Relaxed structures from a DFT study of Y on Nb's site in LiNbO3 (R3c)

They can include metastable forms and reference structures, such as a clean host or a free molecule. Learned potentials proposed many of the starting structures, and made any amorphous part.

A periodic cell (Li38Nb37O114Y), relaxed in r2SCAN:
190
Lattice="7.7065 10.3818 4.6279 12.8441 -1.4831 -4.6279 -5.1376 11.8649 -4.6279" pbc="T T T"
O 6.044 10.48 -7.764
O 8.384 8.921 -7.747
O 9.038 11.586 -7.222
Li 10.258 9.005 -7.074
Li 5.069 8.83 -6.926
Li 7.711 13.406 -6.776
Nb 10.274 6.001 -6.258
Nb 2.589 10.387 -6.216
Nb 10.297 14.868 -6.219
Y 7.493 10.298 -6.15
O 9.595 10.864 -6.037
O 12.161 3.035 -5.351
O 9.56 7.613 -5.409
O 11.773 9.065 -5.355
O -0.892 10.202 -5.364
O 12.209 11.941 -5.372
O 9.617 16.431 -5.365
O 9.274 4.638 -5.347
O 6.782 5.744 -5.339
O 11.909 5.81 -5.326
O 4.297 7.389 -5.307
O 6.498 8.678 -5.283
O 1.573 9.039 -5.342
O 4.253 10.214 -5.341
O 1.907 11.94 -5.348
O 6.902 12.179 -5.297
O 4.153 13.503 -5.347
O 9.289 13.588 -5.295
O 11.971 14.67 -5.343
O 6.819 14.778 -5.324
O 11.857 17.934 -5.338
Li 10.284 3.004 -4.612
Li 2.514 7.413 -4.575
Li 7.688 7.364 -4.595
Li 12.887 7.423 -4.625
Li 0.058 11.817 -4.644
Li 5.108 11.918 -4.568
Li 10.329 12.012 -4.649
Li 7.742 16.326 -4.561
Li 12.846 16.324 -4.591
Nb -2.328 13.405 -4.031
Nb 10.252 0.04 -3.916
Nb 7.744 4.463 -3.941
Nb 12.864 4.46 -3.914
Nb 10.341 8.774 -3.869
Nb 0.006 8.877 -3.926
Nb 5.17 8.862 -3.896
Nb 7.639 13.307 -3.913
Nb 2.595 13.361 -3.911
Nb 12.861 13.364 -3.906
Nb 10.282 17.788 -3.886
Nb 15.377 17.784 -3.907
O -1.413 11.971 -3.18
O 5.835 1.56 -3.075
O 8.699 3.104 -3.051
O 11.166 4.284 -3.058
O 8.389 6.024 -3.058
O -1.699 8.743 -3.055
O 13.702 8.709 -3.054
O 8.576 8.775 -3.14
O 10.907 10.429 -3.131
O 8.684 11.963 -3.061
O 11.165 13.155 -3.063
O 8.577 -0.155 -3.041
O 10.98 1.56 -3.03
O 3.567 3.069 -3.035
O 13.847 3.097 -3.029
O 6.032 4.302 -3.043
O 3.243 5.946 -2.999
O 13.527 6.004 -3.018
O 0.961 7.506 -3.037
O 11.238 7.46 -2.973
O 3.397 8.667 -3.046
O 0.704 10.402 -3.022
O 5.821 10.431 -3.031
O 16.079 10.444 -3.042
O 3.576 11.994 -3.031
O 13.841 11.982 -3.033
O 0.932 13.193 -3.02
O 16.301 13.19 -3.019
O -1.804 14.936 -3.048
O 3.27 14.909 -3.035
O 8.352 14.947 -3.033
O 13.529 14.88 -3.019
O 0.997 16.434 -3.033
O 11.253 16.407 -3.036
O 16.39 16.427 -3.03
O 6.099 16.469 -2.999
O 3.456 17.637 -3.034
O 8.608 17.649 -3.024
O 13.687 17.59 -3.036
O 10.962 19.351 -3.026
O 6.07 7.507 -2.91
O 6.008 13.221 -2.93
Li 7.724 1.486 -2.295
Li 0.009 5.92 -2.288
Li 5.111 5.943 -2.262
Li 15.428 5.939 -2.294
Li 2.581 10.365 -2.315
Li 7.705 10.38 -2.27
Li 12.828 10.386 -2.316
Li 10.239 14.809 -2.318
Li 15.398 14.846 -2.292
Li 0.048 14.851 -2.258
Li 5.131 14.857 -2.254
Li 7.695 19.286 -2.28
Li 10.255 5.884 -2.236
Nb 5.213 3.048 -1.67
Nb -0.012 2.965 -1.584
Nb 10.31 2.994 -1.587
Nb 2.584 7.445 -1.615
Nb 7.698 7.418 -1.597
Nb 17.959 7.437 -1.595
Nb -0.002 11.878 -1.624
Nb 5.134 11.878 -1.574
Nb 10.257 11.856 -1.627
Nb 15.404 11.863 -1.599
Nb 2.579 16.322 -1.597
Nb 7.716 16.273 -1.609
Nb 12.804 16.325 -1.562
Nb 5.127 20.767 -1.579
Nb 12.899 7.409 -1.55
O 4.223 1.601 -0.774
O 17.276 8.991 -0.758
O 11.946 11.656 -0.773
O 1.893 0.075 -0.672
O 6.832 2.81 -0.733
O 4.471 4.515 -0.733
O 9.587 4.55 -0.745
O 1.538 6.074 -0.728
O 6.751 6.06 -0.686
O 11.889 6.064 -0.683
O 4.238 7.227 -0.712
O 9.396 7.264 -0.746
O 14.559 7.281 -0.696
O 1.874 8.957 -0.713
O 7.04 8.972 -0.724
O 12.16 8.958 -0.731
O 4.129 10.497 -0.717
O 9.283 10.495 -0.731
O 14.43 10.5 -0.72
O 19.58 10.494 -0.701
O 1.66 11.671 -0.727
O 6.815 11.692 -0.708
O 17.1 11.71 -0.744
O 4.44 13.392 -0.661
O 9.577 13.377 -0.733
O 14.737 13.41 -0.716
O 11.84 14.901 -0.728
O 1.593 14.957 -0.713
O 6.704 14.962 -0.678
O 4.252 16.137 -0.705
O 9.379 16.115 -0.698
O 1.868 17.85 -0.739
O 7.041 17.862 -0.733
O 4.14 19.395 -0.737
O 1.661 20.567 -0.747
O 1.646 2.76 -0.609
Li 2.566 4.505 0.015
Li 7.733 4.463 0.04
Li 5.138 8.901 0.013
Li 10.275 8.902 0.031
Li 2.557 13.345 0.025
Li 12.844 13.323 -0.037
Li 7.704 13.351 0.032
Li 5.151 17.807 -0.012
Li 2.542 22.152 -0.026
Li 15.43 8.921 0.051
Nb 5.15 5.945 0.732
Nb 10.273 5.95 0.723
Nb 2.556 10.383 0.711
Nb 7.705 10.389 0.723
Nb 12.84 10.383 0.714
Nb 5.132 14.848 0.743
Nb 10.282 14.819 0.714
O 3.462 5.787 1.58
O 5.819 7.491 1.584
O 10.949 7.501 1.588
O 3.547 9.02 1.588
O 8.695 9.037 1.608
O 13.828 9.033 1.597
O 6.026 10.217 1.586
O 11.167 10.218 1.592
O 8.398 11.927 1.612
O 6.128 13.479 1.628
O 8.611 14.619 1.612
O 5.81 16.395 1.632
Li 7.696 7.429 2.342
Li 5.114 11.866 2.323
Li 10.28 11.858 2.26

A periodic cell (Li38Nb37O114Y, charge +2), relaxed in r2SCAN:
190
Lattice="7.7065 10.3818 4.6279 12.8441 -1.4831 -4.6279 -5.1376 11.8649 -4.6279" pbc="T T T"
O 5.967 10.411 -7.774
O 8.563 11.798 -7.78
O 8.523 8.881 -7.738
Li 10.387 8.817 -7.057
Li 5.087 8.844 -6.898
Y 7.648 10.302 -6.449
Nb 10.273 14.875 -6.28
Nb 10.255 5.975 -6.237
Nb 2.585 10.388 -6.205
O 12.165 3.031 -5.368
O 9.277 4.604 -5.353
O 9.587 7.562 -5.377
O 12.174 11.952 -5.356
O 9.125 13.437 -5.449
O 6.803 14.751 -5.369
O 6.811 5.755 -5.326
O 11.927 5.806 -5.342
O 4.379 7.429 -5.343
O 6.596 8.858 -5.292
O 1.565 9.03 -5.342
O 11.756 9.082 -5.34
O -0.896 10.222 -5.337
O 4.249 10.23 -5.334
O 1.886 11.928 -5.334
O 4.152 13.472 -5.334
O 11.885 14.625 -5.328
O 9.57 16.357 -5.335
O 11.846 17.921 -5.347
O 9.351 10.527 -4.95
Li 10.293 3.034 -4.705
Li 10.405 12.153 -4.668
Li 2.562 7.439 -4.578
Li 7.715 7.425 -4.591
Li 12.882 7.44 -4.633
Li -0.009 11.864 -4.621
Li 12.828 16.307 -4.613
Li 7.715 16.503 -4.636
Li 4.879 11.85 -4.434
O 8.233 10.986 -4.117
Nb 12.857 4.512 -3.96
Nb 7.689 13.722 -4.037
Nb 10.235 0.006 -3.934
Nb 7.674 4.483 -3.949
Nb 5.218 8.841 -3.933
Nb 0.022 8.914 -3.907
Nb 12.889 13.346 -3.901
Nb -2.573 13.364 -3.936
Nb 2.526 13.376 -3.91
Nb 10.299 17.797 -3.895
Nb 15.405 17.771 -3.94
Nb 10.347 8.825 -3.828
O 8.703 12.014 -3.225
O 6.117 13.072 -3.204
O 8.7 3.056 -3.064
O 13.878 3.144 -3.105
O 11.181 4.231 -3.068
O -1.673 8.697 -3.053
O 3.434 8.668 -3.066
O 11.155 13.117 -3.064
O 16.314 13.156 -3.059
O 6.171 16.411 -3.053
O 8.562 -0.168 -3.047
O 5.837 1.529 -3.011
O 3.573 3.076 -3.046
O 6.033 4.261 -3.04
O 3.25 5.943 -3.014
O 8.406 5.949 -3.009
O 13.55 6.004 -3.024
O 0.978 7.537 -3.048
O 6.12 7.484 -2.959
O 11.296 7.456 -3.005
O 8.638 8.636 -3.012
O 13.735 8.71 -3.04
O 5.793 10.422 -3.032
O 16.098 10.447 -3.048
O 0.664 10.46 -3.012
O -1.632 11.994 -3
O 3.552 12.02 -3.032
O 13.831 11.974 -3.017
O 0.858 13.183 -3.03
O -1.894 14.887 -3.026
O 3.248 14.9 -3.035
O 13.536 14.885 -3.03
O 8.498 14.953 -2.984
O 0.978 16.423 -3.011
O 11.286 16.416 -3.041
O 16.405 16.418 -3.047
O 3.468 17.607 -3.03
O 8.607 17.626 -3.029
O 13.745 17.611 -3.024
O 10.959 19.328 -3.008
O 11.012 1.438 -2.919
O 11.011 10.359 -2.91
Li 12.914 1.608 -2.68
Li 7.667 1.463 -2.298
Li 0.023 5.94 -2.312
Li 5.121 5.908 -2.269
Li 10.309 5.89 -2.259
Li 15.431 5.955 -2.302
Li 12.912 10.348 -2.271
Li 2.585 10.366 -2.33
Li -0.024 14.841 -2.282
Li 5.134 14.836 -2.281
Li 10.357 14.8 -2.251
Li 15.43 14.818 -2.316
Li 7.723 19.3 -2.29
Li 7.649 10.233 -2.203
Nb 10.152 2.976 -1.693
Nb 0 2.98 -1.625
Nb 5.121 2.965 -1.597
Nb 7.715 7.375 -1.571
Nb 12.884 7.422 -1.572
Nb 17.978 7.426 -1.6
Nb 2.611 7.462 -1.632
Nb 10.393 11.832 -1.563
Nb -0.004 11.89 -1.598
Nb 5.158 11.851 -1.607
Nb 15.426 11.86 -1.599
Nb 2.578 16.314 -1.594
Nb 12.827 16.324 -1.593
Nb 5.142 20.754 -1.597
Nb 7.706 16.385 -1.549
O 1.89 0.064 -0.753
O 1.686 2.81 -0.766
O 1.545 6.098 -0.768
O 17.265 8.977 -0.779
O 9.281 10.51 -0.764
O 6.842 11.684 -0.758
O 4.502 13.433 -0.788
O 9.59 13.382 -0.793
O 4.139 19.377 -0.765
O 4.148 1.596 -0.725
O 6.817 2.791 -0.724
O 4.451 4.504 -0.714
O 9.604 4.495 -0.726
O 6.727 6.015 -0.679
O 11.85 6.078 -0.716
O 4.246 7.225 -0.704
O 9.395 7.213 -0.693
O 14.548 7.232 -0.7
O 7.038 8.941 -0.733
O 1.896 8.986 -0.735
O 12.186 8.963 -0.713
O 4.16 10.524 -0.718
O 14.428 10.503 -0.719
O 19.538 10.525 -0.745
O 1.652 11.697 -0.709
O 12 11.726 -0.659
O 17.1 11.72 -0.713
O 14.741 13.407 -0.735
O 11.85 14.929 -0.743
O 1.575 14.953 -0.703
O 6.73 14.97 -0.745
O 4.251 16.146 -0.722
O 9.383 16.16 -0.699
O 1.872 17.849 -0.728
O 6.99 17.897 -0.712
O 1.674 20.583 -0.732
Li 2.531 4.494 -0.055
Li 7.712 4.44 0.042
Li 5.153 8.894 0.018
Li 10.286 8.899 0.02
Li 15.42 8.899 0.026
Li 2.612 13.344 0.006
Li 7.721 13.351 -0.024
Li 12.872 13.366 0.049
Li 5.127 17.812 0.032
Nb 5.157 5.928 0.724
Nb 10.287 5.933 0.737
Nb 2.573 10.379 0.713
Nb 7.725 10.383 0.709
Nb 5.154 14.842 0.712
Nb 10.278 14.823 0.704
Nb 12.876 10.36 0.755
O 8.589 14.638 1.548
O 3.462 5.755 1.626
O 5.821 7.467 1.595
O 10.982 7.461 1.601
O 3.565 9.017 1.578
O 8.719 9.018 1.568
O 13.849 8.993 1.607
O 6.046 10.192 1.578
O 11.18 10.193 1.582
O 8.403 11.914 1.581
O 6.134 13.459 1.559
O 5.822 16.371 1.613
Li 7.719 7.42 2.314
Li 5.155 11.858 2.304
Li 10.276 11.852 2.318
Li 7.715 10.422 4.443

A periodic cell (Li38Nb37O114Y, charge +4), relaxed in r2SCAN:
190
Lattice="7.7065 10.3818 4.6279 12.8441 -1.4831 -4.6279 -5.1376 11.8649 -4.6279" pbc="T T T"
O 5.954 10.396 -7.805
O 8.492 8.864 -7.715
O 8.531 11.735 -7.678
Li 7.766 13.454 -7.239
Li 10.347 8.829 -7.034
Y 7.556 10.229 -6.451
Nb 10.279 14.877 -6.256
Nb 10.258 5.971 -6.21
Nb 2.614 10.387 -6.176
O 5.055 7.763 -5.571
O 6.343 8.5 -5.469
O 6.865 5.726 -5.351
O 9.559 7.562 -5.372
O 12.145 11.958 -5.368
O 9.141 13.457 -5.413
O 6.801 14.73 -5.369
O 12.159 3.039 -5.345
O 9.289 4.595 -5.337
O 11.931 5.8 -5.328
O 1.593 9.029 -5.311
O 11.729 9.095 -5.334
O -0.897 10.224 -5.331
O 4.286 10.265 -5.275
O 1.886 11.927 -5.322
O 4.142 13.474 -5.32
O 11.902 14.662 -5.304
O 9.579 16.367 -5.302
O 11.835 17.947 -5.328
O 9.316 10.511 -5.01
Li 12.877 16.362 -4.778
Li 10.29 3.019 -4.688
Li 10.363 12.115 -4.675
Li 12.862 7.438 -4.611
Li -0.024 11.885 -4.639
Li 7.697 16.509 -4.634
Li 7.734 7.301 -4.52
Li 2.365 7.409 -4.46
Li 4.899 11.915 -4.428
O 8.193 10.993 -4.194
Nb 12.852 13.243 -3.984
Nb 7.689 13.722 -4.018
Nb 15.477 17.74 -4.01
Nb 10.215 0.027 -3.936
Nb 7.677 4.446 -3.92
Nb 12.819 4.493 -3.912
Nb -0.011 8.924 -3.902
Nb -2.623 13.352 -3.899
Nb 2.512 13.367 -3.902
Nb 10.266 17.806 -3.891
Nb 10.317 8.835 -3.831
Nb 5.084 8.937 -3.762
O 8.655 11.978 -3.247
O 6.103 13.112 -3.174
O 13.765 17.517 -3.194
O 13.852 3.147 -3.051
O 3.237 6.033 -3.064
O 3.372 8.725 -3.065
O 8.575 8.655 -3.064
O 5.877 10.473 -3.056
O 11.151 13.137 -3.078
O 16.315 13.141 -3.051
O 6.171 16.416 -3.059
O 16.427 16.403 -3.054
O 3.47 17.597 -3.052
O 8.564 -0.168 -3.023
O 5.815 1.544 -3.005
O 8.697 3.036 -3.049
O 3.568 3.119 -3.048
O 11.148 4.237 -3.046
O 6.029 4.267 -3.039
O 8.369 5.962 -3.015
O 13.528 6.005 -3.016
O 6.058 7.543 -2.959
O 11.264 7.477 -3
O 0.955 7.551 -3.022
O -1.681 8.716 -3.03
O 13.72 8.71 -3.042
O 16.084 10.447 -3.048
O 0.656 10.474 -3.001
O -1.639 11.992 -3
O 3.552 12.022 -3.015
O 13.816 11.96 -3.025
O 0.844 13.187 -3.019
O 13.62 14.82 -3.047
O -1.927 14.878 -2.993
O 3.254 14.895 -3.046
O 8.496 14.965 -2.98
O 0.973 16.426 -3.028
O 8.584 17.642 -3.023
O 10.922 19.357 -3.015
O 11.003 1.435 -2.911
O 10.973 10.386 -2.932
O 11.294 16.511 -2.932
Li 12.776 19.137 -2.712
Li 7.649 1.457 -2.279
Li -0.014 5.937 -2.29
Li 5.106 5.914 -2.279
Li 10.28 5.898 -2.253
Li 15.421 5.954 -2.295
Li 12.886 10.332 -2.26
Li 2.543 10.415 -2.267
Li -0.032 14.847 -2.335
Li 5.137 14.845 -2.3
Li 15.539 14.769 -2.304
Li 7.716 19.312 -2.281
Li 7.691 10.282 -2.178
Li 10.343 14.846 -2.23
Nb 13.004 16.135 -1.793
Nb 10.149 2.971 -1.664
Nb -0.012 2.981 -1.602
Nb 5.106 2.964 -1.577
Nb 2.544 7.403 -1.564
Nb 7.707 7.398 -1.566
Nb 12.87 7.433 -1.571
Nb 17.975 7.437 -1.607
Nb 10.396 11.847 -1.561
Nb -0.009 11.855 -1.623
Nb 5.151 11.892 -1.583
Nb 15.418 11.851 -1.596
Nb 2.594 16.287 -1.62
Nb 7.683 16.389 -1.551
Nb 5.147 20.787 -1.611
O 17.258 8.983 -0.777
O 9.276 10.538 -0.76
O 4.484 13.442 -0.761
O 9.621 13.424 -0.795
O 1.901 17.846 -0.798
O 4.159 19.37 -0.781
O 1.871 0.062 -0.72
O 4.116 1.617 -0.7
O 1.659 2.798 -0.712
O 6.804 2.793 -0.713
O 4.431 4.519 -0.719
O 9.595 4.497 -0.727
O 6.705 6.04 -0.701
O 1.548 6.05 -0.722
O 11.83 6.082 -0.726
O 4.22 7.243 -0.709
O 9.379 7.231 -0.698
O 14.53 7.241 -0.694
O 1.877 8.981 -0.734
O 7.036 8.964 -0.728
O 12.179 8.981 -0.714
O 4.155 10.525 -0.737
O 14.423 10.502 -0.705
O 19.534 10.531 -0.726
O 1.632 11.695 -0.714
O 6.838 11.708 -0.746
O 11.997 11.743 -0.665
O 17.094 11.715 -0.709
O 14.734 13.399 -0.732
O 1.567 14.94 -0.721
O 6.727 14.971 -0.735
O 11.883 15.053 -0.734
O 4.253 16.14 -0.722
O 9.371 16.179 -0.709
O 6.991 17.906 -0.698
O 1.67 20.588 -0.744
Li 2.537 4.451 0
Li 7.701 4.454 0.03
Li 5.146 8.9 0.035
Li 10.278 8.918 0.019
Li 15.418 8.893 0.033
Li 2.616 13.343 0.011
Li 7.731 13.361 -0.003
Li 5.139 17.794 0.031
Li 12.869 13.378 0.084
Nb 5.143 5.926 0.718
Nb 10.289 5.946 0.734
Nb 2.565 10.374 0.719
Nb 7.715 10.403 0.72
Nb 10.261 14.85 0.706
Nb 5.158 14.853 0.726
Nb 12.88 10.358 0.767
O 3.454 5.751 1.638
O 5.801 7.472 1.588
O 10.975 7.475 1.599
O 3.556 9.016 1.574
O 8.712 9.034 1.575
O 6.034 10.21 1.58
O 11.168 10.209 1.591
O 8.399 11.938 1.593
O 6.141 13.474 1.574
O 8.605 14.663 1.58
O 5.818 16.383 1.625
O 13.844 9.017 1.65
Li 7.707 7.412 2.275
Li 5.145 11.865 2.303
Li 10.27 11.884 2.331
Li 7.674 10.402 4.435

A periodic cell (Li38Nb37O114Y, charge -1, atomic moments summing to 0.9 μB), relaxed in r2SCAN:
190
Lattice="7.7065 10.3818 4.6279 12.8441 -1.4831 -4.6279 -5.1376 11.8649 -4.6279" pbc="T T T"
O 6.041 10.473 -7.752
O 8.607 11.808 -7.757
O 8.461 8.922 -7.729
Li 7.692 13.414 -7.01
Li 5.144 8.88 -6.912
Li 10.3 8.927 -6.903
Nb 10.273 5.945 -6.227
Nb 2.576 10.389 -6.227
Y 7.712 10.415 -6.24
Nb 10.274 14.816 -6.224
O 12.175 3.025 -5.363
O 9.282 4.566 -5.357
O 6.797 5.75 -5.353
O 11.951 5.75 -5.358
O 1.565 9.03 -5.364
O -0.895 10.212 -5.357
O 1.879 11.932 -5.355
O 12.183 11.916 -5.353
O 4.119 13.476 -5.377
O 6.815 14.557 -5.401
O 11.964 14.652 -5.358
O 9.596 16.363 -5.352
O 11.855 17.927 -5.363
O 4.374 7.433 -5.338
O 9.593 7.456 -5.328
O 6.576 8.845 -5.312
O 11.946 8.97 -5.337
O 4.229 10.228 -5.335
O 9.625 10.183 -5.301
O 6.836 12.268 -5.348
O 9.306 13.462 -5.328
Li 10.293 2.96 -4.654
Li 2.557 7.442 -4.59
Li 7.688 7.408 -4.606
Li 12.852 7.398 -4.594
Li -0.003 11.867 -4.608
Li 5.052 11.904 -4.579
Li 10.325 11.859 -4.609
Li 12.844 16.32 -4.615
Li 7.732 16.359 -4.577
Nb 7.685 4.479 -3.952
Nb 10.246 -0.013 -3.947
Nb 12.881 4.466 -3.94
Nb 0 8.906 -3.914
Nb 5.222 8.893 -3.938
Nb 10.256 8.973 -3.934
Nb -2.553 13.368 -3.919
Nb 2.551 13.36 -3.915
Nb 12.843 13.354 -3.921
Nb 10.261 17.828 -3.938
Nb 15.423 17.802 -3.916
Nb 7.721 13.37 -3.843
O 8.566 -0.164 -3.056
O 10.939 1.557 -3.1
O 3.57 3.086 -3.052
O 8.686 3.086 -3.058
O 13.868 3.095 -3.055
O 13.56 5.994 -3.051
O 0.98 7.536 -3.051
O 11.331 7.54 -3.056
O 3.449 8.685 -3.057
O 0.701 10.451 -3.058
O 5.854 10.478 -3.068
O 16.103 10.455 -3.06
O 8.678 11.94 -3.067
O 3.588 12.009 -3.053
O 3.261 14.896 -3.051
O 8.419 14.953 -3.053
O 6.147 16.434 -3.055
O 11.267 16.449 -3.059
O 3.473 17.613 -3.054
O 5.83 1.548 -3.042
O 6.03 4.279 -3.048
O 11.203 4.269 -3.039
O 3.255 5.964 -3.03
O 8.393 5.984 -3.04
O 6.115 7.516 -2.964
O -1.677 8.729 -3.035
O 8.603 8.721 -3.022
O 13.773 8.742 -3.02
O 11.009 10.433 -2.958
O -1.557 11.994 -3.041
O 13.836 11.984 -3.05
O 0.895 13.185 -3.042
O 11.158 13.164 -3.049
O 16.3 13.189 -3.047
O -1.852 14.907 -3.047
O 13.526 14.883 -3.045
O 0.997 16.427 -3.037
O 16.41 16.421 -3.048
O 8.595 17.647 -3.044
O 13.735 17.609 -3.044
O 10.959 19.351 -3.043
O 6.063 13.243 -2.938
Li 7.683 1.476 -2.308
Li 0.013 5.938 -2.3
Li 5.133 5.926 -2.276
Li 15.42 5.949 -2.303
Li 10.305 5.959 -2.337
Li 2.599 10.374 -2.333
Li 7.711 10.37 -2.258
Li 12.869 10.385 -2.281
Li 0.005 14.829 -2.289
Li 10.288 14.845 -2.306
Li 15.404 14.84 -2.313
Li 5.135 14.867 -2.286
Li 7.71 19.294 -2.293
Nb 10.205 2.952 -1.682
Nb 0.019 2.97 -1.607
Nb 5.139 2.972 -1.609
Nb 7.707 7.409 -1.59
Nb 12.804 7.427 -1.635
Nb 17.983 7.423 -1.611
Nb 2.606 7.458 -1.633
Nb 0.006 11.841 -1.591
Nb 5.144 11.876 -1.593
Nb 10.3 11.861 -1.594
Nb 15.405 11.871 -1.618
Nb 2.569 16.316 -1.606
Nb 7.713 16.334 -1.594
Nb 12.807 16.338 -1.611
Nb 5.133 20.766 -1.598
O 1.712 2.809 -0.767
O 17.265 8.975 -0.776
O 19.557 10.51 -0.754
O 17.084 11.704 -0.767
O 11.841 14.936 -0.752
O 4.146 19.382 -0.755
O 1.893 0.064 -0.735
O 4.16 1.602 -0.747
O 6.819 2.802 -0.732
O 4.464 4.515 -0.729
O 9.623 4.482 -0.737
O 6.742 6.039 -0.702
O 11.86 6.043 -0.731
O 1.579 6.077 -0.749
O 4.257 7.232 -0.718
O 9.403 7.227 -0.732
O 14.516 7.225 -0.744
O 1.892 8.969 -0.729
O 7.034 8.956 -0.716
O 12.168 8.965 -0.715
O 4.168 10.494 -0.742
O 9.287 10.507 -0.723
O 14.408 10.512 -0.734
O 1.71 11.698 -0.747
O 6.823 11.685 -0.718
O 11.951 11.718 -0.697
O 4.447 13.399 -0.705
O 9.575 13.41 -0.749
O 14.72 13.41 -0.735
O 1.587 14.951 -0.725
O 6.721 14.972 -0.724
O 4.256 16.135 -0.739
O 9.386 16.155 -0.723
O 1.884 17.854 -0.745
O 7.013 17.873 -0.732
O 1.675 20.588 -0.736
Li -0.001 0.022 -0.001
Li 7.719 4.447 0.027
Li 2.575 4.476 -0.001
Li 5.146 8.896 0.016
Li 10.28 8.905 0.013
Li 15.389 8.897 -0.009
Li 2.569 13.35 0.012
Li 7.705 13.358 0.018
Li 12.847 13.361 0.016
Li 5.134 17.797 0.017
Nb 5.141 5.933 0.722
Nb 10.289 5.941 0.705
Nb 2.576 10.39 0.699
Nb 7.716 10.387 0.718
Nb 12.848 10.38 0.722
Nb 5.138 14.84 0.716
Nb 10.278 14.83 0.701
O 3.475 5.768 1.598
O 5.834 7.478 1.585
O 10.971 7.475 1.581
O 3.579 9.02 1.563
O 8.706 9.013 1.582
O 13.829 9.017 1.587
O 6.038 10.214 1.585
O 11.167 10.207 1.586
O 8.41 11.923 1.584
O 6.139 13.475 1.574
O 8.596 14.653 1.565
O 5.832 16.375 1.585
Li 7.714 7.411 2.329
Li 5.141 11.88 2.312
Li 10.288 11.871 2.328
